Relaxed structures: SrAg2GaSn

One point defect at a time was put into SrAg2GaSn: Sr vacancy; Ga-on-Ag antisite. The perfect cell has 25 atoms. Its lattice was held, and the atoms relaxed.

A neutral Sr vacancy in SrAg2GaSn (I4mm), 25-atom cell, relaxed in r2SCAN:
{"group": "I4", "cell": {"a": 10.437, "c": 10.856}, "sites": [["Ag", "4b", 0, 0.5, 0.4482], ["Ag", "8c", 0.0989, 0.1882, 0.9387], ["Ag", "8c", 0.1026, 0.2136, 0.4416], ["Ga", "2a", 0, 0, 0.8074], ["Ga", "8c", 0.1054, 0.696, 0.3342], ["Sn", "2a", 0, 0, 0.558], ["Sn", "8c", 0.091, 0.7089, 0.0874], ["Sr", "8c", 0.0997, 0.7033, 0.6959]]}

A neutral Sr vacancy in SrAg2GaSn (I4mm), 25-atom cell, relaxed in PBEsol:
{"group": "I4", "cell": {"a": 10.33, "c": 10.749}, "sites": [["Ag", "4b", 0, 0.5, 0.4505], ["Ag", "8c", 0.1008, 0.1858, 0.9352], ["Ag", "8c", 0.1067, 0.2213, 0.4438], ["Ga", "2a", 0, 0, 0.8007], ["Ga", "8c", 0.1048, 0.6973, 0.3376], ["Sn", "2a", 0, 0, 0.5464], ["Sn", "8c", 0.0854, 0.7138, 0.09], ["Sr", "8c", 0.0976, 0.7043, 0.6945]]}

A neutral Ga-on-Ag antisite in SrAg2GaSn (I4mm), 25-atom cell, relaxed in r2SCAN:
25
Lattice="2.3338 7.0015 5.428 -2.3338 -7.0015 5.428 7.0015 -2.3338 5.428" pbc="T T T"
Ag -0.006 -2.298 2.611
Ag 2.389 -0.035 2.629
Sr -2.324 -7.001 5.434
Sr 2.334 -2.334 5.433
Sr 2.344 2.334 5.423
Ga -0.022 -4.653 6.826
Ga 4.653 -4.708 6.793
Ga 0.015 0.041 6.793
Ga 4.69 -0.014 6.826
Ga 4.668 4.668 6.798
Ag 4.637 -2.406 8.032
Ag 0.03 -2.262 8.032
Ga 7.002 0 8.015
Ag 2.306 -4.679 8.067
Ag 2.362 0.011 8.067
Ag 4.613 2.369 8.057
Sn 7.01 -2.291 9.549
Sn 6.993 2.291 9.549
Sn 2.361 -7.028 9.58
Sn 2.334 -2.334 9.57
Sn 2.307 2.361 9.58
Sr 4.658 -4.668 10.862
Sr 4.657 0 10.851
Ag 4.674 -2.37 13.467
Ag 7.002 0 13.476

A neutral Ga-on-Ag antisite in SrAg2GaSn (I4mm), 25-atom cell, relaxed in PBEsol:
25
Lattice="2.3098 6.9294 5.3744 -2.3098 -6.9294 5.3744 6.9294 -2.3098 5.3744" pbc="T T T"
Ag -0.005 -2.267 2.584
Ag 2.341 -0.022 2.598
Sr 2.31 -2.31 5.377
Sr 2.319 2.31 5.374
Ga 4.62 4.62 6.747
Ga -0.007 -4.61 6.75
Ga 4.603 -4.646 6.751
Ga 0.017 0.027 6.751
Ga 4.626 -0.01 6.75
Ga 6.929 0 7.922
Ag 2.283 -4.626 7.987
Ag 4.598 -2.355 7.957
Ag 0.022 -2.265 7.957
Ag 2.336 0.007 7.987
Ag 4.588 2.331 7.972
Sn 2.327 -6.958 9.466
Sn 2.31 -2.31 9.474
Sn 6.933 -2.272 9.466
Sn 2.292 2.339 9.466
Sn 6.926 2.272 9.466
Sr 4.611 -4.622 10.746
Sr 0.009 0.003 10.746
Sr 4.611 0 10.748
Ag 4.624 -2.353 13.333
Ag 6.929 0 13.341
